Relaxed structures: GeSiN2O

Biaxial strain was applied to GeSiN2O in the (001) plane. Positive strain is tensile. Indices refer to the conventional cell of the ordered crystal (Cm). The atoms and the rest of the lattice relaxed, so that the only stress is the imposed one.

GeSiN2O (Cm), -1.5% biaxial strain in the (001) plane, relaxed in PBE (GPAW):
{"group": "Cm", "cell": {"a": 5.602, "b": 9.061, "c": 5.065, "beta": 90.51}, "sites": [["Ge", "4b", 0.3486, 0.3231, 0.224], ["N", "4b", 0.1411, 0.1953, 0.3895], ["N", "4b", 0.3865, 0.2787, 0.8687], ["O", "2a", 0.2105, 0, 0.8111], ["O", "2a", 0.2192, 0.5, 0.2822], ["Si", "4b", 0.1589, 0.1729, 0.7284]]}

GeSiN2O (Cm), +1.5% biaxial strain in the (001) plane, relaxed in PBE (GPAW):
{"group": "Cm", "cell": {"a": 5.773, "b": 9.337, "c": 5.026, "beta": 90.53}, "sites": [["Ge", "4b", 0.3526, 0.3219, 0.2257], ["N", "4b", 0.1384, 0.2037, 0.3909], ["N", "4b", 0.3898, 0.2698, 0.8705], ["O", "2a", 0.1828, 0, 0.801], ["O", "2a", 0.2453, 0.5, 0.278], ["Si", "4b", 0.1552, 0.1736, 0.7307]]}

GeSiN2O (Cm), +3% biaxial strain in the (001) plane, relaxed in PBE (GPAW):
{"group": "Cm", "cell": {"a": 5.858, "b": 9.475, "c": 4.999, "beta": 90.51}, "sites": [["Ge", "4b", 0.3534, 0.3218, 0.2268], ["N", "4b", 0.1367, 0.207, 0.3907], ["N", "4b", 0.3894, 0.2685, 0.87], ["O", "2a", 0.1764, 0, 0.7962], ["O", "2a", 0.2571, 0.5, 0.2806], ["Si", "4b", 0.1538, 0.1735, 0.7313]]}

GeSiN2O (Cm), +3% biaxial strain in the (001) plane, other dimensions held, relaxed in PBE (GPAW):
{"group": "Cm", "cell": {"a": 5.858, "b": 9.475, "c": 5.048, "beta": 90.54}, "sites": [["Ge", "4b", 0.1458, 0.1788, 0.7733], ["N", "4b", 0.1104, 0.2324, 0.1281], ["N", "4b", 0.3638, 0.2915, 0.607], ["O", "2a", 0.2409, 0, 0.7239], ["O", "2a", 0.3253, 0.5, 0.2074], ["Si", "4b", 0.3469, 0.3259, 0.2687]]}
